Relaxed structures: Hf3NbCN2

A uniaxial stress strained Hf3NbCN2 along [001]. Positive strain is tensile. Indices refer to the conventional cell of the ordered crystal (Imm2). On the tetragonal axes of the simpler crystal in which Nb and Hf aren't told apart, [001] is of the type <001>. The atoms and the rest of the lattice relaxed, so that the only stress is the imposed one.

Hf3NbCN2 (Imm2), relaxed in PBEsol (VASP):
{"group": "Imm2", "cell": {"a": 4.428, "b": 4.503, "c": 9.061}, "sites": [["C", "2b", 0, 0.5, 0.7478], ["Hf", "2a", 0, 0, 0.739], ["Hf", "2b", 0, 0.5, 0.4983], ["Hf", "2b", 0, 0.5, 0.9992], ["N", "2a", 0, 0, 0.5037], ["N", "2b", 0, 0.5, 0.247], ["Nb", "2a", 0, 0, 0.265]]}

Hf3NbCN2 (Imm2), relaxed in SOGGA11 (VASP):
{"group": "Imm2", "cell": {"a": 4.454, "b": 4.562, "c": 9.158}, "sites": [["C", "2b", 0, 0.5, 0.7477], ["Hf", "2a", 0, 0, 0.7376], ["Hf", "2b", 0, 0.5, 0.4976], ["Hf", "2b", 0, 0.5, 0], ["N", "2a", 0, 0, 0.5029], ["N", "2b", 0, 0.5, 0.2475], ["Nb", "2a", 0, 0, 0.2668]]}

Hf3NbCN2 (Imm2), -1% uniaxial strain along [001], relaxed in r2SCAN (VASP):
{"group": "Imm2", "cell": {"a": 4.445, "b": 4.564, "c": 9.013}, "sites": [["C", "2b", 0, 0.5, 0.7477], ["Hf", "2a", 0, 0, 0.7405], ["Hf", "2b", 0, 0.5, 0.4985], ["Hf", "2b", 0, 0.5, 0.9996], ["N", "2a", 0, 0, 0.5045], ["N", "2b", 0, 0.5, 0.2472], ["Nb", "2a", 0, 0, 0.2622]]}

Hf3NbCN2 (Imm2), -1% uniaxial strain along [001], relaxed in PBEsol (VASP):
{"group": "Imm2", "cell": {"a": 4.438, "b": 4.512, "c": 8.971}, "sites": [["C", "2b", 0, 0.5, 0.748], ["Hf", "2a", 0, 0, 0.7398], ["Hf", "2b", 0, 0.5, 0.4982], ["Hf", "2b", 0, 0.5, 0.9996], ["N", "2a", 0, 0, 0.5035], ["N", "2b", 0, 0.5, 0.2472], ["Nb", "2a", 0, 0, 0.2638]]}

Hf3NbCN2 (Imm2), -1% uniaxial strain along [001], relaxed in SOGGA11 (VASP):
{"group": "Imm2", "cell": {"a": 4.463, "b": 4.573, "c": 9.067}, "sites": [["C", "2b", 0, 0.5, 0.7479], ["Hf", "2a", 0, 0, 0.7383], ["Hf", "2b", 0, 0.5, 0.0003], ["Hf", "2b", 0, 0.5, 0.4975], ["N", "2a", 0, 0, 0.5026], ["N", "2b", 0, 0.5, 0.2477], ["Nb", "2a", 0, 0, 0.2657]]}

Hf3NbCN2 (Imm2), -0.5% uniaxial strain along [001], relaxed in r2SCAN (VASP):
{"group": "Imm2", "cell": {"a": 4.44, "b": 4.558, "c": 9.058}, "sites": [["C", "2b", 0, 0.5, 0.7476], ["Hf", "2a", 0, 0, 0.7402], ["Hf", "2b", 0, 0.5, 0.4985], ["Hf", "2b", 0, 0.5, 0.9993], ["N", "2a", 0, 0, 0.5046], ["N", "2b", 0, 0.5, 0.247], ["Nb", "2a", 0, 0, 0.2628]]}

Hf3NbCN2 (Imm2), -0.5% uniaxial strain along [001], relaxed in PBEsol (VASP):
{"group": "Imm2", "cell": {"a": 4.433, "b": 4.508, "c": 9.016}, "sites": [["C", "2b", 0, 0.5, 0.7479], ["Hf", "2a", 0, 0, 0.7394], ["Hf", "2b", 0, 0.5, 0.4982], ["Hf", "2b", 0, 0.5, 0.9994], ["N", "2a", 0, 0, 0.5036], ["N", "2b", 0, 0.5, 0.2471], ["Nb", "2a", 0, 0, 0.2644]]}

Hf3NbCN2 (Imm2), -0.5% uniaxial strain along [001], relaxed in SOGGA11 (VASP):
{"group": "Imm2", "cell": {"a": 4.458, "b": 4.567, "c": 9.113}, "sites": [["C", "2b", 0, 0.5, 0.7478], ["Hf", "2a", 0, 0, 0.738], ["Hf", "2b", 0, 0.5, 0.0001], ["Hf", "2b", 0, 0.5, 0.4975], ["N", "2a", 0, 0, 0.5027], ["N", "2b", 0, 0.5, 0.2476], ["Nb", "2a", 0, 0, 0.2662]]}

Hf3NbCN2 (Imm2), +0.5% uniaxial strain along [001], relaxed in r2SCAN (VASP):
{"group": "Imm2", "cell": {"a": 4.432, "b": 4.546, "c": 9.149}, "sites": [["C", "2b", 0, 0.5, 0.7474], ["Hf", "2a", 0, 0, 0.7396], ["Hf", "2b", 0, 0.5, 0.4987], ["Hf", "2b", 0, 0.5, 0.9988], ["N", "2a", 0, 0, 0.505], ["N", "2b", 0, 0.5, 0.2466], ["Nb", "2a", 0, 0, 0.2639]]}

Hf3NbCN2 (Imm2), +0.5% uniaxial strain along [001], relaxed in PBEsol (VASP):
{"group": "Imm2", "cell": {"a": 4.425, "b": 4.496, "c": 9.107}, "sites": [["C", "2b", 0, 0.5, 0.7478], ["Hf", "2a", 0, 0, 0.7386], ["Hf", "2b", 0, 0.5, 0.4984], ["Hf", "2b", 0, 0.5, 0.9989], ["N", "2a", 0, 0, 0.5038], ["N", "2b", 0, 0.5, 0.2469], ["Nb", "2a", 0, 0, 0.2655]]}

Hf3NbCN2 (Imm2), +0.5% uniaxial strain along [001], relaxed in SOGGA11 (VASP):
{"group": "Imm2", "cell": {"a": 4.45, "b": 4.556, "c": 9.204}, "sites": [["C", "2b", 0, 0.5, 0.7477], ["Hf", "2a", 0, 0, 0.7373], ["Hf", "2b", 0, 0.5, 0.4976], ["Hf", "2b", 0, 0.5, 0.9997], ["N", "2a", 0, 0, 0.503], ["N", "2b", 0, 0.5, 0.2474], ["Nb", "2a", 0, 0, 0.2673]]}

Hf3NbCN2 (Imm2), +1% uniaxial strain along [001], relaxed in r2SCAN (VASP):
{"group": "Imm2", "cell": {"a": 4.428, "b": 4.54, "c": 9.195}, "sites": [["C", "2b", 0, 0.5, 0.7473], ["Hf", "2a", 0, 0, 0.7394], ["Hf", "2b", 0, 0.5, 0.4988], ["Hf", "2b", 0, 0.5, 0.9986], ["N", "2a", 0, 0, 0.5051], ["N", "2b", 0, 0.5, 0.2464], ["Nb", "2a", 0, 0, 0.2644]]}

Hf3NbCN2 (Imm2), +1% uniaxial strain along [001], relaxed in PBEsol (VASP):
{"group": "Imm2", "cell": {"a": 4.421, "b": 4.491, "c": 9.152}, "sites": [["C", "2b", 0, 0.5, 0.7478], ["Hf", "2a", 0, 0, 0.7383], ["Hf", "2b", 0, 0.5, 0.4984], ["Hf", "2b", 0, 0.5, 0.9987], ["N", "2a", 0, 0, 0.504], ["N", "2b", 0, 0.5, 0.2468], ["Nb", "2a", 0, 0, 0.266]]}

Hf3NbCN2 (Imm2), +1% uniaxial strain along [001], relaxed in SOGGA11 (VASP):
{"group": "Imm2", "cell": {"a": 4.446, "b": 4.551, "c": 9.25}, "sites": [["C", "2b", 0, 0.5, 0.7477], ["Hf", "2a", 0, 0, 0.7369], ["Hf", "2b", 0, 0.5, 0.4976], ["Hf", "2b", 0, 0.5, 0.9995], ["N", "2a", 0, 0, 0.5031], ["N", "2b", 0, 0.5, 0.2473], ["Nb", "2a", 0, 0, 0.2678]]}

Hf3NbCN2 (Imm2), +1% uniaxial strain along [001], other dimensions held, relaxed in r2SCAN (VASP):
{"group": "Imm2", "cell": {"a": 4.436, "b": 4.553, "c": 9.195}, "sites": [["C", "2b", 0, 0.5, 0.7473], ["Hf", "2a", 0, 0, 0.7393], ["Hf", "2b", 0, 0.5, 0.4988], ["Hf", "2b", 0, 0.5, 0.9986], ["N", "2a", 0, 0, 0.5051], ["N", "2b", 0, 0.5, 0.2465], ["Nb", "2a", 0, 0, 0.2644]]}

Hf3NbCN2 (Imm2), +1% uniaxial strain along [001], other dimensions held, relaxed in PBEsol (VASP):
{"group": "Imm2", "cell": {"a": 4.428, "b": 4.502, "c": 9.152}, "sites": [["C", "2b", 0, 0.5, 0.7478], ["Hf", "2a", 0, 0, 0.7382], ["Hf", "2b", 0, 0.5, 0.4984], ["Hf", "2b", 0, 0.5, 0.9988], ["N", "2a", 0, 0, 0.5039], ["N", "2b", 0, 0.5, 0.2468], ["Nb", "2a", 0, 0, 0.2661]]}

Hf3NbCN2 (Imm2), +1% uniaxial strain along [001], other dimensions held, relaxed in SOGGA11 (VASP):
{"group": "Imm2", "cell": {"a": 4.454, "b": 4.562, "c": 9.25}, "sites": [["C", "2b", 0, 0.5, 0.7477], ["Hf", "2a", 0, 0, 0.7369], ["Hf", "2b", 0, 0.5, 0.4976], ["Hf", "2b", 0, 0.5, 0.9995], ["N", "2a", 0, 0, 0.5031], ["N", "2b", 0, 0.5, 0.2473], ["Nb", "2a", 0, 0, 0.2679]]}
